Relaxed structures: MgZn2SeTe2

The amount of Cl in MgZn2SeTe2 was varied, by putting it in place of one Se atom (next to 1 Mg and 3 Zn) in cells of 36 and 24 atoms. In each cell the atoms and the lattice relaxed.

Cl substituting for Se (next to 1 Mg and 3 Zn) in MgZn2SeTe2 (Cm), 16.7% Cl, relaxed in r2SCAN:
36
Lattice="8.0254 -6.5185 0.0473 8.0254 6.5185 0.0473 -2.7151 0 9.826" pbc="T T T"
Mg 12.3 -2.148 0.577
Mg 4.241 0 0.556
Mg 12.3 2.148 0.577
Zn 8.549 -4.362 1.079
Zn 8.524 0 1.086
Zn 8.549 4.362 1.079
Te 9.856 -2.174 1.863
Te 1.821 0 1.867
Te 9.856 2.174 1.863
Te 6.254 -4.349 2.448
Te 6.253 0 2.439
Te 6.254 4.349 2.448
Zn 5.955 -2.173 3.919
Zn 5.955 2.173 3.919
Zn 14.223 0 3.965
Zn 10.262 -2.527 4.455
Zn 2.456 0 4.491
Zn 10.262 2.527 4.455
Se 3.721 -2.125 5.025
Se 3.721 2.125 5.025
Cl 12.083 0 5.199
Te 7.934 -2.187 5.693
Te 0.019 0 5.701
Te 7.934 2.187 5.693
Zn 7.757 -4.337 7.239
Zn 7.768 0 7.211
Zn 7.757 4.337 7.239
Mg 4.372 -2.168 7.561
Mg 12.477 0 7.589
Mg 4.372 2.168 7.561
Se 5.578 -4.338 8.404
Se 5.59 0 8.4
Se 5.578 4.338 8.404
Te 9.906 0 8.728
Te 1.841 -2.177 8.757
Te 1.841 2.177 8.757

Cl substituting for Se (next to 1 Mg and 3 Zn) in MgZn2SeTe2 (Cm), 16.7% Cl, relaxed in PBEsol:
36
Lattice="7.9592 -6.4743 0.0537 7.9592 6.4743 0.0537 -2.6846 0 9.7722" pbc="T T T"
Mg 12.203 -2.132 0.574
Mg 4.201 0 0.557
Mg 12.203 2.132 0.574
Zn 8.48 -4.333 1.094
Zn 8.463 0 1.102
Zn 8.48 4.333 1.094
Te 9.772 -2.16 1.873
Te 1.796 0 1.878
Te 9.772 2.16 1.873
Te 6.204 -4.317 2.446
Te 6.205 0 2.438
Te 6.204 4.317 2.446
Zn 5.904 -2.157 3.901
Zn 5.904 2.157 3.901
Zn 14.081 0 3.956
Zn 10.184 -2.49 4.448
Zn 10.184 2.49 4.448
Zn 2.417 0 4.476
Se 3.684 -2.108 4.994
Se 3.684 2.108 4.994
Cl 11.929 0 5.134
Te 7.864 -2.17 5.673
Te -0.001 0 5.675
Te 7.864 2.17 5.673
Zn 7.701 -4.305 7.21
Zn 7.716 0 7.184
Zn 7.701 4.305 7.21
Mg 4.371 -2.153 7.513
Mg 12.41 0 7.519
Mg 4.371 2.153 7.513
Se 5.55 -4.31 8.385
Se 5.569 0 8.386
Se 5.55 4.31 8.385
Te 1.844 -2.158 8.694
Te 9.852 0 8.666
Te 1.844 2.158 8.694

Cl substituting for Se (next to 1 Mg and 3 Zn) in MgZn2SeTe2 (Cm), 25% Cl, relaxed in r2SCAN (doubtful: the cells may differ in a second way, such as a distortion that only some of them made, so their differences needn't come from the stated change):
24
Lattice="-8.1107 2.1722 -0.0781 0.008 8.7181 -0.0013 2.7112 4.3632 -9.8271" pbc="T T T"
Mg -1.025 6.527 -9.335
Mg -1.014 10.902 -9.314
Zn -4.84 13.077 -8.937
Zn -4.89 8.72 -8.829
Te -3.532 6.538 -8.148
Te -3.522 10.9 -8.139
Te 0.948 6.555 -7.393
Te 1.002 10.89 -7.429
Zn 0.711 4.348 -5.943
Zn 0.862 8.737 -5.905
Zn -3.489 5.627 -5.692
Zn -3.449 11.806 -5.682
Se -1.468 4.367 -4.804
Cl -1.182 8.755 -4.682
Te -5.465 6.507 -4.21
Te -5.377 10.9 -4.156
Zn -5.693 4.366 -2.654
Zn -5.573 8.678 -2.675
Mg -0.964 4.357 -2.27
Mg -0.857 8.721 -2.321
Se 0.298 6.526 -1.498
Se 0.24 2.189 -1.415
Te -3.423 8.7 -1.156
Te -3.529 4.36 -1.129

Cl substituting for Se (next to 1 Mg and 3 Zn) in MgZn2SeTe2 (Cm), 25% Cl, relaxed in PBEsol (doubtful: the cells may differ in a second way, such as a distortion that only some of them made, so their differences needn't come from the stated change):
24
Lattice="-8.0552 2.1572 -0.0825 0.0117 8.6716 0.001 2.6882 4.3385 -9.7631" pbc="T T T"
Mg -1.011 6.487 -9.28
Mg -0.995 10.842 -9.246
Zn -4.801 13.004 -8.874
Zn -4.86 8.667 -8.765
Te -3.515 6.499 -8.098
Te -3.506 10.835 -8.09
Te 1.014 10.831 -7.364
Te 0.945 6.522 -7.33
Zn 0.696 4.325 -5.91
Zn 0.847 8.692 -5.854
Zn -3.476 5.609 -5.655
Zn -3.44 11.728 -5.649
Se -1.485 4.339 -4.795
Cl -1.193 8.716 -4.679
Te -5.446 6.464 -4.181
Te -5.35 10.842 -4.116
Zn -5.524 8.624 -2.658
Zn -5.66 4.341 -2.63
Mg -0.945 4.333 -2.268
Mg -0.823 8.671 -2.326
Se 0.313 6.488 -1.479
Se 0.238 2.175 -1.388
Te -3.381 8.648 -1.164
Te -3.504 4.339 -1.136
